CoPdNi2 (R3m)

The starting structure is that of Ni (Fm-3m), with 1/4 of the Ni replaced by Co and 1/4 of the Ni replaced by Pd in one ordered arrangement.

We optimised the atoms and lattice with plane-wave PBE in VASP, keeping the symmetry. For comparison we relaxed it with the machine-learned potential PET-OMat-S.

Computing times, on virtual CPUs of a shared server
Method | k-points | One run
PBE (VASP) | 17×17×17 | 3.3 min on 6 CPUs
PET-OMat-S | n/a | under 1 s on 1 CPU
One run is the wall time to compute the 4-atom cell from scratch, at fixed geometry with those k-points, plus any analysis of its bands, orbitals and charges, which differs between methods.

The plasma energy is the unscreened one, from the bands' slopes on the Fermi surface, which was sampled on a fine grid of its own, and not on the k-mesh. It is not the plasmon's energy, which is shifted by transitions between bands. Among metals that have been measured, Drude fits to optical data mostly come within 10% of such values for simple and noble metals. They are up to about 40% lower for transition metals and their compounds, and lower still for strongly correlated ones. The mean over directions is a root mean square. Bulk CoPdNi2 was computed with parallel spins. At its relaxed geometry under PBE, the lower of two antiparallel starts ends about 15 meV per magnetic atom higher, and no other order was tried.

The crystal is trigonal (R3m). Its primitive cell in POSCAR format:
CoPdNi2
1.0
1.2995 2.2507 0
-1.2995 2.2507 0
0 -1.5005 8.3338
Co Ni Pd
1 2 1
Direct
0.7547 0.7547 0.264
0.2456 0.2456 0.7368
0.4993 0.4993 0.498
0.0004 0.0004 0.0012

Property | PBE | PET-OMat-S
Formation energy (eV/atom) | 0.074 | 0.074
Spin moment per atom (μB) | 0.83 | n/a
Volume per atom (Å³) | 12.19 | 12.11
Drude plasma energy (mean over directions), in eV | 6.04 | n/a

It has no band gap in PBE, and the states at the Fermi level are mainly Ni d and Co d.

At 0 K, PET-OMat-S finds no imaginary vibration in a supercell of 64 atoms. In PBE it is unstable against its elements.